Relaxed structures: Ag2NiSn

Films of Ag2NiSn with (100) faces were cut to different thicknesses. Each has the bulk's composition, and bare surfaces. Indices refer to the conventional cell of the ordered crystal (P4/nmm). On the tetragonal axes of the simpler crystal in which Ag and Sn aren't told apart, (100) is of the type {110}. The in-plane lattice was held at the bulk's, and all atoms relaxed.

Ag2NiSn (P4/nmm), relaxed in PBEsol (GPAW):
{"group": "P4/nmm", "origin": 2, "cell": {"a": 4.194, "c": 7.33}, "sites": [["Ag", "2b", 0.25, 0.75, 0.5], ["Ag", "2c", 0.25, 0.25, 0.7691], ["Ni", "2a", 0.25, 0.75, 0], ["Sn", "2c", 0.25, 0.25, 0.2089]]}

The (100) surface of Ag2NiSn (P4/nmm), 4.2 Å film, relaxed in PBEsol (GPAW):
8
Lattice="4.1936 0 0 0 7.3296 0 0 0 15.0843" pbc="T T F"
Ag 3.145 1.741 6.337
Sn 3.145 5.717 6.481
Ag 1.048 3.731 6.558
Ni 1.048 7.209 6.78
Ni 3.145 0.12 8.304
Ag 3.145 3.599 8.526
Sn 1.048 1.612 8.603
Ag 1.048 5.588 8.747

The (100) surface of Ag2NiSn (P4/nmm), 6.3 Å film, relaxed in PBEsol (GPAW):
12
Lattice="4.1936 0 0 0 7.3296 0 0 0 17.1687" pbc="T T F"
Sn 3.145 5.836 6.353
Ag 3.145 1.671 6.511
Ag 1.048 3.691 6.518
Ni 1.048 7.286 6.703
Sn 1.048 1.619 8.584
Ag 3.145 3.724 8.584
Ag 1.048 5.561 8.584
Ni 3.145 7.26 8.584
Ni 1.048 7.286 10.465
Ag 3.145 1.671 10.658
Ag 1.048 3.691 10.651
Sn 3.145 5.836 10.816

The (100) surface of Ag2NiSn (P4/nmm), 8.3 Å film, relaxed in PBEsol (GPAW):
16
Lattice="4.1936 0 0 0 7.3296 0 0 0 19.253" pbc="T T F"
Sn 3.145 5.779 6.27
Ag 3.145 1.629 6.501
Ag 1.048 3.813 6.548
Ni 1.048 7.074 6.751
Sn 1.048 1.541 8.499
Ag 3.145 3.763 8.477
Ni 3.145 7.181 8.503
Ag 1.048 5.586 8.834
Ag 3.145 1.744 10.418
Ni 1.048 0.149 10.75
Ag 1.048 3.567 10.776
Sn 3.145 5.788 10.754
Ni 3.145 0.256 12.502
Ag 3.145 3.517 12.705
Ag 1.048 5.701 12.752
Sn 1.048 1.551 12.983
